Relaxed structures: K2PtBr4

One point defect at a time was put into strained K2PtBr4: Pt-on-Br antisite; Pt vacancy. The perfect cell has 28 atoms. Its lattice was held, and the atoms relaxed.

K2PtBr4 (P4/mmm), under +2.4% of biaxial strain in the (001) plane (on the ordered crystal's own axes), relaxed in PBE (GPAW):
{"group": "P4/mmm", "cell": {"a": 7.679, "c": 4.401}, "sites": [["Br", "4j", 0.2278, 0.2278, 0], ["K", "2e", 0, 0.5, 0.5], ["Pt", "1a", 0, 0, 0]]}

A neutral Pt-on-Br antisite in K2PtBr4 (P4/mmm), under +2.4% of biaxial strain in the (001) plane (on the ordered crystal's own axes), 28-atom cell, spin-polarized, relaxed in PBE (GPAW):
{"group": "Imm2", "cell": {"a": 10.86, "b": 17.604, "c": 10.86}, "sites": [["Br", "2a", 0, 0, 0.2282], ["Br", "2b", 0, 0.5, 0.2294], ["Br", "2b", 0, 0.5, 0.7736], ["Br", "4c", 0.2279, 0, 0.9932], ["Br", "4c", 0.2284, 0.5, 0.0017], ["Br", "4d", 0, 0.2486, 0.2287], ["Br", "4d", 0, 0.2495, 0.773], ["Br", "8e", 0.2278, 0.2496, 0.0009], ["K", "8e", 0.2492, 0.3752, 0.2513], ["K", "8e", 0.2492, 0.3749, 0.7506], ["Pt", "2a", 0, 0, 0.7679], ["Pt", "2a", 0, 0, 0.9931], ["Pt", "2b", 0, 0.5, 0.0018], ["Pt", "4d", 0, 0.2492, 0.0008]]}

A neutral Pt vacancy in K2PtBr4 (P4/mmm), under +2.4% of biaxial strain in the (001) plane (on the ordered crystal's own axes), 28-atom cell, spin-polarized, relaxed in PBE (GPAW):
{"group": "I4/mmm", "cell": {"a": 10.86, "c": 17.604}, "sites": [["Br", "8i", 0, 0.2678, 0], ["Br", "8j", 0, 0.2253, 0.5], ["Br", "16n", 0, 0.2266, 0.2617], ["K", "16m", 0.2325, 0.2325, 0.1181], ["Pt", "2b", 0, 0, 0.5], ["Pt", "4e", 0, 0, 0.2623]]}
